Tetragonal Fe5Co2PdNi2 from first principles

Fe5Co2PdNi2 was modelled from Fe5Co2PtNi2 (P4/mmm; itself made from CoFe by substitution) by replacing Pt by Pd.

The geometry is from PBEsol (VASP, 500 eV cutoff) under symmetry constraints. Values from the machine-learned potential PET-OMat-S follow a separate relaxation.

Computing times, on virtual CPUs of a shared server
Method | k-points | One run
PBEsol (VASP) | 10×10×2 | 2.6 min on 8 CPUs
PET-OMat-S | n/a | under 1 s on 1 CPU
One run is the wall time to compute the 10-atom cell from scratch, at fixed geometry with those k-points, plus any analysis of its bands, orbitals and charges, which differs between methods.

A machine-learned potential finds that this structure, once disturbed, distorts and gains at least 13 meV per atom. The density of states is a broadened average over interpolated bands, and can be 20% or more from the value at the Fermi level itself. The spins were started parallel, and another order may lie lower.

The crystal is tetragonal (P4/mmm). Its primitive cell in extended XYZ format, in Å:
10
Lattice="2.9282 0 0 0 2.9282 0 0 0 13.3654" pbc="T T T"
Fe 0 0 11.784
Fe 0 0 1.582
Fe 0 0 4.143
Fe 0 0 6.683
Fe 0 0 9.223
Co 1.464 1.464 2.831
Co 1.464 1.464 10.535
Ni 1.464 1.464 5.42
Ni 1.464 1.464 7.945
Pd 1.464 1.464 0

Method | Formation energy (eV/atom) | Spin moment per atom (μB) | Volume per atom (Å³) | Density of states at E_F (states/eV per atom)
PBEsol | 0.052 | 1.86 | 11.46 | 1.12
PET-OMat-S | 0.013 | n/a | 11.99 | n/a

It has no band gap in PBEsol.

At 0 K, PET-OMat-S finds it unstable against strain. In PBEsol it is unstable against its elements.